Relaxed structures: Ag4Cu5

The outermost plane of Ag on both faces of a (001) film of Ag4Cu5 was replaced by Al, Rh or Pt. The film has 18 atoms in its cell. They relaxed, at the in-plane lattice that an earlier step gave it.

A (001) film of Ag4Cu5, about 12 Å thick ({531} on the underlying cubic axes), relaxed in PBEsol:
18
Lattice="4.6973 -0.0085 0 -0.8305 4.5445 0 0 0 23.8381" pbc="T T F"
Ag 0.704 3.38 6.615
Ag 3.035 1.985 7.112
Cu 0.69 0.949 7.909
Cu 2.309 4.306 8.414
Cu -0.2 3.165 9.004
Cu 2.152 2.039 9.591
Cu 4.509 0.894 10.199
Ag 1.328 4.283 10.823
Ag 3.685 3.05 11.53
Ag 1.319 1.881 12.308
Ag 3.676 0.647 13.015
Cu 0.495 4.036 13.639
Cu 2.852 2.891 14.247
Cu 0.507 1.774 14.834
Cu 2.695 0.625 15.424
Cu -0.383 3.99 15.929
Ag 1.969 2.945 16.726
Ag 4.3 1.55 17.223

A (001) film of Ag4Cu5, about 12 Å thick ({531} on the underlying cubic axes), relaxed in r2SCAN:
18
Lattice="4.6973 -0.0085 0 -0.8305 4.5445 0 0 0 23.8381" pbc="T T F"
Ag 0.696 3.436 6.509
Ag 3.026 2.001 7.007
Cu 0.682 0.983 7.844
Cu 2.296 4.33 8.356
Cu -0.2 3.189 8.936
Cu 2.162 2.057 9.526
Cu 4.518 0.913 10.138
Ag 1.334 4.3 10.792
Ag 3.689 3.05 11.507
Ag 1.315 1.881 12.331
Ag 3.67 0.63 13.046
Cu 0.486 4.017 13.7
Cu 2.842 2.874 14.312
Cu 0.506 1.749 14.902
Cu 2.708 0.601 15.482
Cu -0.375 3.956 15.994
Ag 1.978 2.929 16.831
Ag 4.308 1.494 17.329

A (001) film of Ag4Cu5, about 12 Å thick ({531} on the underlying cubic axes), with Al for the outermost Ag, relaxed in PBEsol:
18
Lattice="4.6973 -0.0085 0 -0.8305 4.5445 0 0 0 23.6081" pbc="T T F"
Al 0.772 3.208 6.732
Ag 3.11 2.057 6.941
Cu 0.763 0.842 7.714
Cu 2.304 4.362 8.264
Cu -0.239 3.166 8.939
Cu 2.134 2.063 9.427
Cu 4.526 0.909 10.041
Ag 1.341 4.297 10.696
Ag 3.681 3.045 11.437
Ag 1.323 1.886 12.172
Ag 3.663 0.633 12.912
Cu 0.478 4.022 13.567
Cu 2.87 2.868 14.181
Cu 0.545 1.773 14.669
Cu 2.699 0.568 15.345
Cu -0.456 4.096 15.894
Ag 1.894 2.874 16.667
Al 4.232 1.722 16.876

A (001) film of Ag4Cu5, about 12 Å thick ({531} on the underlying cubic axes), with Al for the outermost Ag, relaxed in r2SCAN:
18
Lattice="4.6973 -0.0085 0 -0.8305 4.5445 0 0 0 23.6081" pbc="T T F"
Al 0.747 3.253 6.654
Ag 3.089 2.083 6.835
Cu 0.747 0.882 7.63
Cu 2.283 4.39 8.2
Cu -0.247 3.197 8.873
Cu 2.134 2.085 9.358
Cu -0.165 0.942 9.967
Ag 1.347 4.32 10.663
Ag 3.685 3.043 11.409
Ag 1.319 1.888 12.199
Ag 3.657 0.61 12.946
Cu 0.472 3.997 13.641
Cu 2.87 2.846 14.25
Cu 0.554 1.742 14.735
Cu 2.72 0.541 15.408
Cu -0.441 4.057 15.978
Ag 1.914 2.848 16.773
Al 4.257 1.677 16.954

A (001) film of Ag4Cu5, about 12 Å thick ({531} on the underlying cubic axes), with Rh for the outermost Ag, relaxed in PBEsol:
18
Lattice="4.6973 -0.0085 0 -0.8305 4.5445 0 0 0 23.6081" pbc="T T F"
Rh 0.767 3.23 6.775
Ag 3.101 1.946 6.968
Cu 0.747 0.857 7.751
Cu 2.378 4.302 8.294
Cu -0.224 3.122 8.966
Cu 2.124 2.064 9.419
Cu 4.524 0.883 10.088
Ag 1.339 4.304 10.689
Ag 3.68 3.038 11.438
Ag 1.324 1.892 12.17
Ag 3.665 0.626 12.919
Cu 0.48 4.047 13.52
Cu 2.88 2.867 14.189
Cu 0.53 1.817 14.642
Cu 2.626 0.628 15.314
Cu -0.44 4.082 15.857
Ag 1.903 2.984 16.64
Rh 4.237 1.7 16.833

A (001) film of Ag4Cu5, about 12 Å thick ({531} on the underlying cubic axes), with Rh for the outermost Ag, relaxed in r2SCAN:
18
Lattice="4.6973 -0.0085 0 -0.8305 4.5445 0 0 0 23.6081" pbc="T T F"
Rh 0.732 3.305 6.677
Ag 3.066 1.975 6.862
Cu 0.715 0.92 7.678
Cu 2.354 4.331 8.23
Cu -0.227 3.16 8.893
Cu 2.131 2.082 9.363
Cu -0.168 0.918 10.021
Ag 1.345 4.323 10.657
Ag 3.685 3.04 11.408
Ag 1.319 1.891 12.201
Ag 3.659 0.607 12.951
Cu 0.474 4.021 13.587
Cu 2.873 2.848 14.245
Cu 0.534 1.778 14.715
Cu 2.65 0.6 15.378
Cu -0.408 4.019 15.93
Ag 1.938 2.956 16.746
Rh 4.272 1.625 16.931

A (001) film of Ag4Cu5, about 12 Å thick ({531} on the underlying cubic axes), with Pt for the outermost Ag, relaxed in PBEsol:
18
Lattice="4.6973 -0.0085 0 -0.8305 4.5445 0 0 0 23.6081" pbc="T T F"
Pt 0.757 3.294 6.732
Ag 3.086 1.98 6.916
Cu 0.726 0.91 7.724
Cu 2.364 4.348 8.293
Cu -0.24 3.142 8.95
Cu 2.152 2.053 9.429
Cu 4.531 0.891 10.076
Ag 1.343 4.295 10.692
Ag 3.684 3.046 11.43
Ag 1.319 1.885 12.178
Ag 3.661 0.636 12.916
Cu 0.473 4.039 13.532
Cu 2.852 2.878 14.179
Cu 0.546 1.797 14.658
Cu 2.64 0.583 15.316
Cu -0.419 4.029 15.884
Ag 1.918 2.95 16.692
Pt 4.246 1.636 16.876

A (001) film of Ag4Cu5, about 12 Å thick ({531} on the underlying cubic axes), with Pt for the outermost Ag, relaxed in r2SCAN:
18
Lattice="4.6973 -0.0085 0 -0.8305 4.5445 0 0 0 23.6081" pbc="T T F"
Pt 0.726 3.372 6.637
Ag 3.054 2.005 6.801
Cu 0.695 0.975 7.653
Cu 2.343 4.379 8.23
Cu -0.245 3.176 8.878
Cu 2.161 2.069 9.372
Cu -0.16 0.924 10.011
Ag 1.348 4.311 10.661
Ag 3.689 3.048 11.401
Ag 1.315 1.883 12.207
Ag 3.655 0.62 12.947
Cu 0.467 4.015 13.597
Cu 2.843 2.861 14.236
Cu 0.552 1.763 14.73
Cu 2.661 0.551 15.378
Cu -0.388 3.964 15.955
Ag 1.95 2.926 16.807
Pt 4.278 1.559 16.971
